Crystal record: RbKNaTaSe4 (I-4)

RbKNaTaSe4 was derived from RbNa2TaSe4 (I-42m) by replacing 50% of the Na by K in an ordered pattern.

Structure relaxed by r2SCAN in our DFT code. Also run on that structure: G0W0@HSE06 (VASP). Relaxed separately: PBEsol (our DFT code) and the machine-learned potential MACE-MPA-0.

Computing times, on virtual CPUs of a shared AMD EPYC server
Method | k-points | One run
r2SCAN (our DFT code) | 5×5×5 | 95 s on 1 CPU
PBEsol (our DFT code) | 5×5×5 | 45 s on 1 CPU
r2SCAN+D3(BJ)-ATM (our DFT code) | 5×5×5 | 59 s on 1 CPU
HSE06 (our DFT code) | 3×3×3 | 85 s on 1 CPU
revPBE0 (our DFT code) | 3×3×3 | 1.8 min on 1 CPU
G0W0@HSE06 (VASP) | 2×2×2 | not given
evGW0@r2SCAN (VASP) | 2×2×2 | not given
MACE-MPA-0 | n/a | under 1 s on 1 CPU
One run is the wall time to compute the 8-atom cell from scratch, at fixed geometry with those k-points, plus any analysis of its bands, orbitals and charges, which differs between methods.

The G0W0@HSE06 gap is rough, as its basis and k-mesh aren't fully converged.

data_RbKNaTaSe4
_symmetry_space_group_name_H-M 'I-4'
_symmetry_Int_Tables_number 82
_cell_length_a 7.897
_cell_length_b 7.897
_cell_length_c 8.844
_cell_angle_alpha 90
_cell_angle_beta 90
_cell_angle_gamma 90
loop_
_atom_site_label
_atom_site_fract_x
_atom_site_fract_y
_atom_site_fract_z
K1 0 0.5 0.25
Na1 0.5 0 0.25
Se1 0.1946 0.1609 0.3484
Rb1 0 0 0
Ta1 0 0 0.5

At 0 K, r2SCAN finds no imaginary vibration at the zone centre, though PBEsol finds it unstable against strain.

Band gap (eV): r2SCAN gives 2.50, G0W0@HSE06 gives 4.09, PBEsol gives 2.12
Formation energy (eV/atom): r2SCAN gives −1.264, PBEsol gives −1.008, MACE-MPA-0 gives −1.092
Volume per atom (Å³): r2SCAN gives 34.47, PBEsol gives 33.47, MACE-MPA-0 gives 35.33
Harmonic-mean electron mass (m_e): r2SCAN gives 1.163, PBEsol gives 1.038
Harmonic-mean hole mass (m_e): r2SCAN gives 1.49, PBEsol gives 1.31
Mean electronic permittivity: r2SCAN gives 3.72, PBEsol gives 4.13

In r2SCAN the gap is direct; the valence edge is mainly Se p; the conduction edge is mainly Ta d. The self-consistent evGW0@r2SCAN in the program VASP gives a band gap of 4.21 eV.